Monoclinic Ca2Pd2SnGe3 from first principles

This crystal was built from CaPdSn2 (Cmcm) by replacing 75% of the Sn by Ge in an ordered pattern.

The geometry is from r2SCAN (VASP, 500 eV cutoff) under symmetry constraints. Values from PBEsol (GPAW) and the machine-learned potential PET-MAD-S 1.6 follow a separate relaxation.

Computing times, on virtual CPUs of a shared Intel Xeon server
Method | k-points | One run
r2SCAN (VASP) | 10×10×6 | not given
PBEsol (GPAW) | 10×10×6 | 2.4 min on 8 CPUs
PET-MAD-S 1.6 | n/a | under 1 s on 1 CPU
One run is the wall time to compute the 8-atom cell from scratch, at fixed geometry with those k-points, plus any analysis of its bands, orbitals and charges, which differs between methods.

The density of states is a broadened average over interpolated bands, and can be 20% or more from the value at the Fermi level itself.

{"space_group": "Cm (No. 8)", "abc_angstrom": [10.781, 4.382, 6.849], "angles": [90, 91.43, 90], "sites": [["Ca", "2a", 0.0821, 0, 0.7536], ["Ca", "2a", 0.9208, 0, 0.2303], ["Pd", "2a", 0.7998, 0, 0.7704], ["Pd", "2a", 0.1944, 0, 0.2403], ["Ge", "2a", 0.3647, 0, 0.954], ["Ge", "2a", 0.6286, 0, 0.0561], ["Ge", "2a", 0.6431, 0, 0.4461], ["Sn", "2a", 0.3665, 0, 0.5491]]}

Property | Method and value
Formation energy (eV/atom) | r2SCAN gives −0.629, PBEsol gives −0.668, PET-MAD-S 1.6 gives −0.624
Volume per atom (Å³) | r2SCAN gives 20.22, PBEsol gives 19.72, PET-MAD-S 1.6 gives 19.93
Bulk modulus (GPa) | PET-MAD-S 1.6 gives 70
Density of states within 0.4 eV of E_F (states/eV per atom) | r2SCAN gives 0.32, PBEsol gives 0.35

It has no band gap in r2SCAN.

At 0 K, PET-MAD-S 1.6 finds no imaginary vibration in a supercell of 64 atoms. Its r2SCAN energy of mixing from CaPdSn2 and CaPdGe2 in the Cmcm structure is +14 meV/atom.